Relaxed structures: NbMo2Se2Te4

In NbMo2Se2Te4, one Te atom in 16 (site 3 of 4) was replaced by Sb or I. All runs used one cell of 36 atoms, in which the atoms and the lattice relaxed.

Sb substituting for Te (site 3 of 4) in NbMo2Se2Te4 (P3m1), 1 in 16, relaxed in r2SCAN+rVV10:
{"group": "P3m1", "cell": {"a": 7.013, "c": 21.168}, "sites": [["Mo", "1a", 0, 0, 0.3181], ["Mo", "1b", "1/3", "2/3", 0.6536], ["Mo", "3d", 0.0004, 0.5002, 0.3181], ["Mo", "3d", 0.3244, 0.1622, 0.6529], ["Nb", "1b", "1/3", "2/3", 0.999], ["Nb", "3d", 0.3194, 0.1597, 0.9987], ["Sb", "1a", 0, 0, 0.7447], ["Se", "1a", 0, 0, 0.0799], ["Se", "1a", 0, 0, 0.9184], ["Se", "3d", 0.5009, 0.0018, 0.0759], ["Se", "3d", 0.501, 0.0019, 0.9222], ["Te", "1a", 0, 0, 0.5657], ["Te", "1b", "1/3", "2/3", 0.2324], ["Te", "1b", "1/3", "2/3", 0.4035], ["Te", "3d", 0.3334, 0.1667, 0.4034], ["Te", "3d", 0.3336, 0.1668, 0.2326], ["Te", "3d", 0.5001, 0.0001, 0.7384], ["Te", "3d", 0.5003, 0.0006, 0.5683]]}

Sb substituting for Te (site 3 of 4) in NbMo2Se2Te4 (P3m1), 1 in 16, relaxed in rVV10:
{"group": "P3m1", "cell": {"a": 7.137, "c": 20.896}, "sites": [["Mo", "1a", 0, 0, 0.3173], ["Mo", "1b", "1/3", "2/3", 0.6569], ["Mo", "3d", 0.0002, 0.5001, 0.3173], ["Mo", "3d", 0.3308, 0.1654, 0.6565], ["Nb", "1b", "1/3", "2/3", 0.9968], ["Nb", "3d", 0.3211, 0.1606, 0.9958], ["Sb", "1a", 0, 0, 0.7473], ["Se", "1a", 0, 0, 0.0791], ["Se", "1a", 0, 0, 0.9136], ["Se", "3d", 0.5008, 0.0015, 0.9179], ["Se", "3d", 0.501, 0.002, 0.0757], ["Te", "1a", 0, 0, 0.5686], ["Te", "1b", "1/3", "2/3", 0.2294], ["Te", "1b", "1/3", "2/3", 0.4051], ["Te", "3d", 0.0001, 0.5001, 0.7441], ["Te", "3d", 0.0001, 0.5001, 0.5688], ["Te", "3d", 0.3333, 0.1666, 0.4051], ["Te", "3d", 0.3337, 0.1668, 0.2296]]}

I substituting for Te (site 3 of 4) in NbMo2Se2Te4 (P3m1), 1 in 16, relaxed in r2SCAN+rVV10:
{"group": "P3m1", "cell": {"a": 7.032, "c": 21.032}, "sites": [["I", "1a", 0, 0, 0.7417], ["Mo", "1a", 0, 0, 0.318], ["Mo", "1b", "1/3", "2/3", 0.6533], ["Mo", "3d", 0.3372, 0.1686, 0.654], ["Mo", "3d", 0.5001, 0.0002, 0.3181], ["Nb", "1b", "1/3", "2/3", 0.9989], ["Nb", "3d", 0.3453, 0.1726, 0.9989], ["Se", "1a", 0, 0, 0.0745], ["Se", "1a", 0, 0, 0.9226], ["Se", "3d", 0.0022, 0.5011, 0.9199], ["Se", "3d", 0.0022, 0.5011, 0.0776], ["Te", "1a", 0, 0, 0.5683], ["Te", "1b", "1/3", "2/3", 0.2321], ["Te", "1b", "1/3", "2/3", 0.4035], ["Te", "3d", 0.0013, 0.5006, 0.7398], ["Te", "3d", 0.3332, 0.1666, 0.4035], ["Te", "3d", 0.3332, 0.1666, 0.2319], ["Te", "3d", 0.5009, 0.0017, 0.5675]]}

I substituting for Te (site 3 of 4) in NbMo2Se2Te4 (P3m1), 1 in 16, relaxed in rVV10:
{"group": "P3m1", "cell": {"a": 7.134, "c": 21.057}, "sites": [["I", "1a", 0, 0, 0.7443], ["Mo", "1a", 0, 0, 0.3179], ["Mo", "1b", "1/3", "2/3", 0.6544], ["Mo", "3d", 0.3373, 0.1686, 0.6552], ["Mo", "3d", 0.5001, 0.0002, 0.318], ["Nb", "1b", "1/3", "2/3", 0.9977], ["Nb", "3d", 0.3443, 0.1722, 0.9978], ["Se", "1a", 0, 0, 0.0747], ["Se", "1a", 0, 0, 0.9203], ["Se", "3d", 0.0018, 0.5009, 0.9176], ["Se", "3d", 0.002, 0.501, 0.0777], ["Te", "1a", 0, 0, 0.5681], ["Te", "1b", "1/3", "2/3", 0.2306], ["Te", "1b", "1/3", "2/3", 0.4048], ["Te", "3d", 0.0013, 0.5006, 0.7425], ["Te", "3d", 0.3332, 0.1666, 0.2304], ["Te", "3d", 0.3332, 0.1666, 0.4048], ["Te", "3d", 0.5007, 0.0014, 0.5672]]}
